Relaxed structures: Mg2SiO4

In Mg2SiO4, one Si atom in 6 was replaced by As or Nb. All runs used one cell of 42 atoms, in which the atoms and the lattice relaxed.

As substituting for Si in Mg2SiO4 (Cmc21), 1 in 6, spin-polarized, relaxed in HSE06:
42
Lattice="4.2058 -4.7286 -0.0222 -4.2058 -4.7286 -0.0222 0 -0.0441 -9.3963" pbc="T T T"
Mg -0.035 -8.434 -9.403
Mg -1.367 -3.706 -9.38
Mg 1.402 -3.829 -9.28
O -1.411 -7.541 -8.089
O 1.402 -7.525 -8.085
O 0.009 -2.813 -8.067
Mg -2.804 -6.07 -7.788
Mg -0.007 -6.078 -7.83
Mg 2.811 -6.078 -7.83
O -0.008 -9.419 -7.064
O 1.402 -4.692 -7.073
O -1.394 -4.691 -7.041
Si -0.004 -3.551 -6.463
Si 2.808 -3.551 -6.463
Si -2.804 -3.537 -6.466
O -0.008 -7.161 -6.055
O -1.394 -2.433 -6.033
O 1.402 -2.44 -6.04
O -2.804 -4.329 -4.948
O -0.001 -4.321 -4.943
O 2.805 -4.321 -4.943
Mg -1.39 -5.765 -4.742
Mg 1.402 -5.715 -4.665
Mg -0.012 -1.036 -4.72
O 1.402 -2.037 -3.488
O 0.012 -6.665 -3.429
O -1.414 -1.936 -3.407
Mg -2.804 -3.392 -3.176
Mg -0.015 -3.424 -3.127
Mg 2.819 -3.424 -3.127
O -1.392 -4.808 -2.392
O 1.402 -4.81 -2.366
O -0.01 -0.08 -2.37
Si 0.05 -5.979 -1.772
Si 2.754 -5.979 -1.772
As -2.804 -5.909 -1.748
O 1.402 -7.054 -1.373
O -1.145 -7.186 -1.322
O -0.257 -2.457 -1.3
O -0.002 -5.159 -0.251
O 2.806 -5.159 -0.251
O -2.804 -5.04 -0.126

As substituting for Si in Mg2SiO4 (Cmc21), 1 in 6, spin-polarized, relaxed in PBEsol:
42
Lattice="4.2162 -4.7432 -0.019 -4.2162 -4.7432 -0.019 0 -0.0379 -9.4348" pbc="T T T"
Mg -0.03 -8.45 -9.454
Mg -1.375 -3.707 -9.435
Mg 1.405 -3.85 -9.291
O -1.41 -7.562 -8.121
O 1.405 -7.549 -8.116
O 0.004 -2.818 -8.102
Mg -0.008 -6.094 -7.858
Mg 2.818 -6.094 -7.858
Mg -2.811 -6.086 -7.807
O -0.005 -9.451 -7.078
O -1.4 -4.707 -7.059
O 1.405 -4.708 -7.111
Si -0.005 -3.561 -6.486
Si 2.816 -3.561 -6.486
Si -2.811 -3.55 -6.486
O -0.006 -7.171 -6.068
O 1.405 -2.442 -6.063
O -1.399 -2.428 -6.049
O -2.811 -4.335 -4.951
O 0.008 -4.341 -4.965
O 2.803 -4.341 -4.965
Mg -1.393 -5.775 -4.753
Mg 1.405 -5.768 -4.711
Mg -0.013 -1.032 -4.734
O 1.405 -2.046 -3.528
O 0.013 -6.691 -3.437
O -1.418 -1.948 -3.418
Mg -2.811 -3.417 -3.158
Mg -0.01 -3.43 -3.162
Mg 2.82 -3.43 -3.162
O -1.336 -4.794 -2.398
O 1.405 -4.815 -2.366
O 4.147 -4.794 -2.398
Si 0.042 -5.962 -1.788
Si 2.769 -5.962 -1.788
As -2.811 -5.963 -1.729
O 1.405 -7.079 -1.364
O -1.202 -7.184 -1.326
O -0.203 -2.441 -1.307
O -0.006 -5.176 -0.238
O 2.816 -5.176 -0.238
O -2.811 -5.067 -0.101

As substituting for Si in Mg2SiO4 (Cmc21), 1 in 6, spin-polarized, relaxed in r2SCAN:
42
Lattice="4.2147 -4.7294 -0.0217 -4.2147 -4.7294 -0.0217 0 -0.0432 -9.406" pbc="T T T"
Mg -0.034 -8.435 -9.404
Mg -1.371 -3.706 -9.382
Mg 1.405 -3.814 -9.317
O -1.414 -7.538 -8.097
O 1.405 -7.521 -8.093
O 0.009 -2.808 -8.075
Mg -2.81 -6.068 -7.793
Mg -0.006 -6.072 -7.838
Mg 2.816 -6.072 -7.838
O -0.008 -9.42 -7.073
O -1.397 -4.691 -7.051
O 1.405 -4.694 -7.078
Si -2.81 -3.533 -6.469
Si -0.002 -3.549 -6.468
Si 2.812 -3.549 -6.468
O -0.007 -7.153 -6.057
O -1.398 -2.424 -6.036
O 1.405 -2.433 -6.043
O -2.81 -4.328 -4.951
O 0 -4.322 -4.947
O 2.81 -4.322 -4.947
Mg -1.392 -5.769 -4.746
Mg 1.405 -5.729 -4.688
Mg -0.012 -1.039 -4.725
O 1.405 -2.043 -3.502
O 0.013 -6.67 -3.432
O -1.418 -1.94 -3.41
Mg -2.81 -3.399 -3.174
Mg -0.013 -3.428 -3.132
Mg 2.823 -3.428 -3.132
O -1.39 -4.806 -2.397
O 1.405 -4.806 -2.363
O -0.015 -0.076 -2.375
Si 0.05 -5.982 -1.771
Si 2.76 -5.982 -1.771
As -2.81 -5.911 -1.746
O 1.405 -7.061 -1.369
O -1.146 -7.198 -1.32
O -0.259 -2.469 -1.299
O -0.003 -5.161 -0.249
O 2.813 -5.161 -0.249
O -2.81 -5.039 -0.12

As substituting for Si in Mg2SiO4 (Cmc21), 1 in 6, spin-polarized, relaxed in r2SCAN+rVV10:
42
Lattice="4.2043 -4.7141 -0.0211 -4.2043 -4.7141 -0.0211 0 -0.0419 -9.3875" pbc="T T T"
Mg -0.031 -8.405 -9.383
Mg -1.37 -3.691 -9.362
Mg 1.401 -3.785 -9.332
O -1.411 -7.511 -8.081
O 1.401 -7.494 -8.077
O 0.009 -2.797 -8.06
Mg -2.803 -6.048 -7.778
Mg -0.005 -6.047 -7.823
Mg 2.808 -6.047 -7.823
O -0.007 -9.389 -7.056
O 1.401 -4.68 -7.054
O -1.395 -4.675 -7.035
Si -2.803 -3.521 -6.455
Si -0.001 -3.536 -6.454
Si 2.804 -3.536 -6.454
O -0.006 -7.121 -6.041
O -1.396 -2.407 -6.02
O 1.401 -2.416 -6.027
O -2.803 -4.312 -4.937
O -0.001 -4.307 -4.934
O 2.804 -4.307 -4.934
Mg -1.389 -5.755 -4.741
Mg 1.401 -5.722 -4.7
Mg -0.012 -1.041 -4.72
O 1.401 -2.037 -3.496
O 0.013 -6.649 -3.424
O -1.415 -1.935 -3.403
Mg -2.803 -3.39 -3.165
Mg -0.013 -3.421 -3.127
Mg 2.816 -3.421 -3.127
O -1.386 -4.789 -2.389
O -0.016 -0.075 -2.368
O 1.401 -4.786 -2.348
Si 0.048 -5.964 -1.766
Si 2.755 -5.964 -1.766
As -2.803 -5.894 -1.742
O 1.401 -7.045 -1.361
O -1.149 -7.181 -1.314
O -0.253 -2.467 -1.293
O -0.005 -5.146 -0.245
O 2.808 -5.146 -0.245
O -2.803 -5.025 -0.116

Nb substituting for Si in Mg2SiO4 (Cmc21), 1 in 6, spin-polarized, relaxed in HSE06:
42
Lattice="4.2249 -4.7354 -0.0419 -4.2249 -4.7354 -0.0419 0 -0.0834 -9.455" pbc="T T T"
Mg -0.044 -8.448 -9.499
Mg -1.365 -3.713 -9.457
Mg 1.408 -3.932 -9.234
O -1.413 -7.576 -8.169
O 1.408 -7.556 -8.157
O 0.004 -2.841 -8.128
Mg -0.01 -6.118 -7.897
Mg 2.826 -6.118 -7.897
Mg -2.817 -6.101 -7.819
O 1.408 -4.73 -7.17
O -0.007 -9.461 -7.137
O -1.401 -4.726 -7.095
Si -2.817 -3.571 -6.518
Si -0.009 -3.584 -6.52
Si 2.826 -3.584 -6.52
O -0.009 -7.209 -6.128
O -1.399 -2.474 -6.086
O 1.408 -2.491 -6.104
O -2.817 -4.364 -4.989
O 0.013 -4.369 -5.016
O 2.804 -4.369 -5.016
Mg -1.389 -5.783 -4.769
Mg 1.408 -5.775 -4.722
Mg -0.019 -1.047 -4.727
O 0.022 -6.72 -3.492
O 1.408 -2.075 -3.524
O -1.43 -1.985 -3.45
Mg -0.019 -3.453 -3.21
Mg 2.836 -3.453 -3.21
Mg -2.817 -3.433 -3.184
O -1.262 -4.823 -2.459
O 4.079 -4.823 -2.459
O 1.408 -4.841 -2.428
Si 0.061 -5.948 -1.841
Si 2.756 -5.948 -1.841
Nb -2.817 -5.99 -1.715
O -1.166 -7.151 -1.368
O 1.408 -7.059 -1.413
O -0.243 -2.415 -1.326
O -0.001 -5.157 -0.272
O 2.818 -5.157 -0.272
O -2.817 -5.023 -0.088

Nb substituting for Si in Mg2SiO4 (Cmc21), 1 in 6, spin-polarized, relaxed in PBEsol:
42
Lattice="4.243 -4.7433 -0.0415 -4.243 -4.7433 -0.0415 0 -0.0825 -9.472" pbc="T T T"
Mg -0.038 -8.464 -9.518
Mg -1.376 -3.72 -9.476
Mg 1.414 -3.911 -9.289
O -1.416 -7.585 -8.187
O 1.414 -7.567 -8.174
O 0.002 -2.841 -8.145
Mg -0.007 -6.121 -7.914
Mg 2.836 -6.121 -7.914
Mg -2.829 -6.111 -7.838
O 1.414 -4.736 -7.176
O -0.007 -9.48 -7.148
O -1.408 -4.736 -7.106
Si -2.829 -3.575 -6.526
Si -0.007 -3.589 -6.53
Si 2.836 -3.589 -6.53
O -0.009 -7.207 -6.131
O -1.406 -2.464 -6.089
O 1.414 -2.48 -6.107
O -2.829 -4.371 -4.991
O 0.013 -4.376 -5.018
O 2.815 -4.376 -5.018
Mg -1.396 -5.801 -4.796
Mg -0.019 -1.058 -4.754
Mg 1.414 -5.799 -4.748
O 0.02 -6.733 -3.497
O 1.414 -2.078 -3.535
O -1.434 -1.989 -3.455
Mg -2.829 -3.451 -3.178
Mg -0.018 -3.462 -3.215
Mg 2.847 -3.462 -3.215
O -1.274 -4.83 -2.455
O 4.102 -4.83 -2.455
O 1.414 -4.841 -2.426
Si 0.06 -5.957 -1.84
Si 2.769 -5.957 -1.84
Nb -2.829 -6.014 -1.721
O -1.173 -7.167 -1.364
O 1.414 -7.08 -1.404
O -0.241 -2.424 -1.323
O -0.002 -5.162 -0.267
O 2.83 -5.162 -0.267
O -2.829 -5.036 -0.088

Nb substituting for Si in Mg2SiO4 (Cmc21), 1 in 6, spin-polarized, relaxed in r2SCAN:
42
Lattice="4.2341 -4.7349 -0.0424 -4.2341 -4.7349 -0.0424 0 -0.0843 -9.4652" pbc="T T T"
Mg -0.041 -8.445 -9.508
Mg -1.371 -3.71 -9.466
Mg 1.411 -3.921 -9.256
O -1.415 -7.57 -8.179
O 1.411 -7.551 -8.165
O 0.003 -2.835 -8.137
Mg -0.009 -6.112 -7.907
Mg 2.832 -6.112 -7.907
Mg -2.823 -6.097 -7.828
O 1.411 -4.729 -7.179
O -0.007 -9.461 -7.147
O -1.404 -4.726 -7.105
Si -2.823 -3.567 -6.522
Si -0.009 -3.581 -6.525
Si 2.831 -3.581 -6.525
O -0.009 -7.199 -6.131
O -1.402 -2.464 -6.089
O 1.411 -2.482 -6.107
O -2.823 -4.363 -4.993
O 0.014 -4.369 -5.022
O 2.809 -4.369 -5.022
Mg -1.392 -5.789 -4.782
Mg 1.411 -5.787 -4.739
Mg -0.02 -1.054 -4.74
O 0.021 -6.723 -3.497
O 1.411 -2.081 -3.532
O -1.432 -1.989 -3.454
Mg -0.019 -3.458 -3.215
Mg 2.842 -3.458 -3.215
Mg -2.823 -3.444 -3.181
O -1.266 -4.823 -2.463
O 4.088 -4.823 -2.463
O 1.411 -4.837 -2.43
Si 0.061 -5.948 -1.843
Si 2.761 -5.948 -1.843
Nb -2.823 -6.005 -1.712
O -1.16 -7.159 -1.368
O 1.411 -7.063 -1.411
O -0.251 -2.424 -1.326
O -0.001 -5.155 -0.272
O 2.824 -5.155 -0.272
O -2.823 -5.019 -0.085

Nb substituting for Si in Mg2SiO4 (Cmc21), 1 in 6, spin-polarized, relaxed in r2SCAN+rVV10:
42
Lattice="4.2258 -4.7207 -0.0412 -4.2258 -4.7207 -0.0412 0 -0.0818 -9.4437" pbc="T T T"
Mg -0.038 -8.415 -9.485
Mg -1.37 -3.695 -9.444
Mg 1.409 -3.897 -9.254
O -1.412 -7.543 -8.16
O 1.409 -7.523 -8.146
O 0.004 -2.822 -8.119
Mg -0.009 -6.087 -7.889
Mg 2.826 -6.087 -7.889
Mg -2.817 -6.076 -7.809
O 1.409 -4.712 -7.158
O -0.007 -9.43 -7.128
O -1.402 -4.709 -7.087
Si -2.817 -3.554 -6.506
Si -0.008 -3.567 -6.509
Si 2.825 -3.567 -6.509
O -0.008 -7.168 -6.112
O 1.409 -2.465 -6.089
O -1.4 -2.447 -6.071
O 0.014 -4.355 -5.007
O 2.804 -4.355 -5.007
O -2.817 -4.348 -4.979
Mg -1.39 -5.776 -4.774
Mg 1.409 -5.779 -4.743
Mg -0.019 -1.055 -4.732
O 0.023 -6.705 -3.488
O 1.409 -2.075 -3.525
O -1.431 -1.984 -3.447
Mg -2.817 -3.438 -3.171
Mg -0.018 -3.45 -3.207
Mg 2.835 -3.45 -3.207
O -1.265 -4.808 -2.455
O 4.082 -4.808 -2.455
O 1.409 -4.82 -2.418
Si 0.061 -5.932 -1.837
Si 2.756 -5.932 -1.837
Nb -2.817 -5.988 -1.704
O -1.16 -7.145 -1.362
O 1.409 -7.049 -1.402
O -0.248 -2.424 -1.321
O -0.003 -5.141 -0.268
O 2.82 -5.141 -0.268
O -2.817 -5.004 -0.078
